Relaxed structures: W3MoGeSi7

One point defect at a time was put into W3MoGeSi7: Si vacancy (next to 1 Ge, 4 Si and 5 W); Ge-on-W antisite (next to 2 Ge and 8 Si). The perfect cell has 24 atoms. Its lattice was held, and the atoms relaxed.

A neutral Si vacancy (next to 1 Ge, 4 Si and 5 W) in W3MoGeSi7 (I4mm), 24-atom cell, relaxed in PBE (GPAW):
23
Lattice="4.5887 4.5887 0 4.5887 -4.5887 0 -2.2944 -2.2944 -7.9214" pbc="T T T"
Ge 2.294 2.294 -6.766
Ge 2.294 -2.294 -6.573
Si 0 0 -6.612
Si 4.589 0 -6.619
Si 2.278 -4.614 -5.244
Si -0.025 -2.311 -5.244
Si 4.614 -2.278 -5.244
Si 2.311 0.025 -5.244
W 0 0 -4.021
Mo 2.294 2.294 -3.962
Mo 2.294 -2.294 -3.939
W 4.589 0 -3.947
Si 4.587 -2.4 -2.606
Si 2.189 -0.002 -2.606
Si 6.989 0.002 -2.606
Si 4.591 2.4 -2.606
Si 4.589 0 -1.382
Si 2.294 -2.294 -1.317
Si 2.294 2.294 -1.32
W 4.588 -2.232 -0.005
W 2.356 0 -0.005
W 6.821 0 -0.005
W 4.589 2.232 -0.005

A neutral Ge-on-W antisite (next to 2 Ge and 8 Si) in W3MoGeSi7 (I4mm), 24-atom cell, relaxed in PBE (GPAW):
24
Lattice="4.5887 4.5887 0 4.5887 -4.5887 0 -2.2944 -2.2944 -7.9214" pbc="T T T"
Ge 2.292 -2.275 -6.575
Si 0.057 -0.003 -6.603
Si 4.532 0.003 -6.603
Ge 2.297 2.275 -6.575
Si 2.294 -4.589 -5.188
Si 0 -2.294 -5.249
Si 4.589 -2.294 -5.237
Si 2.294 0 -5.239
W 0.012 -0.008 -3.959
W 4.577 0.008 -3.959
Mo 2.284 -2.279 -3.924
Mo 2.305 2.279 -3.924
Si 4.589 -2.294 -2.708
Si 4.589 2.294 -2.658
Si 2.294 0 -2.63
Si 6.883 0 -2.647
Si 0.005 -0.077 -1.355
Si 4.584 0.077 -1.355
Si 2.225 -2.289 -1.337
Si 2.364 2.289 -1.337
Ge 4.589 -2.294 -0.085
W 2.294 0 -0.019
W 6.883 0 -0.026
W 4.589 2.294 -0.02
